Computed properties of OsRuB4 (Pmm2)

The starting structure is that of RuB2 (Pmmn), with half of the Ru replaced by Os in one ordered arrangement.

We optimised the atoms and lattice with plane-wave PBEsol, keeping the symmetry. For comparison we relaxed it with the machine-learned potential PET-OMat-S.

Computing times, on virtual CPUs of a shared Intel Xeon (Granite Rapids) server
Method | k-points | One run
PBEsol | 13×8×9 | 72 s on 1 CPU
r2SCAN | 13×8×9 | 97 s on 1 CPU
PET-OMat-S | n/a | under 1 s on 1 CPU
One run is the wall time to compute the 6-atom cell from scratch, at fixed geometry with those k-points, plus any analysis of its bands, orbitals and charges, which differs between methods.

The density of states is a broadened average over interpolated bands, and can be 20% or more from the value at the Fermi level itself.

data_OsRuB4
_symmetry_space_group_name_H-M 'Pmm2'
_symmetry_Int_Tables_number 25
_cell_length_a 2.857
_cell_length_b 4.649
_cell_length_c 4.042
_cell_angle_alpha 90
_cell_angle_beta 90
_cell_angle_gamma 90
loop_
_atom_site_label
_atom_site_fract_x
_atom_site_fract_y
_atom_site_fract_z
B1 0 0.1959 0.3623
B2 0.5 0.305 0.6376
Ru1 0.5 0.5 0.1526
Os1 0 0 0.8477

At 0 K, PBEsol finds no imaginary vibration at the zone centre.

Property | PBEsol | PET-OMat-S
Formation energy (eV/atom) | −0.285 | −0.242
Volume per atom (Å³) | 8.95 | 9.15
Bulk modulus (GPa) | 317 | 286
Density of states at E_F (states/eV per atom) | 0.21 | n/a
Shear modulus (GPa) | 178 | 171
Highest phonon at Γ (cm⁻¹) | 846 | 808

It has no band gap in PBEsol, and the states at the Fermi level are mainly B p, Ru d and Os d.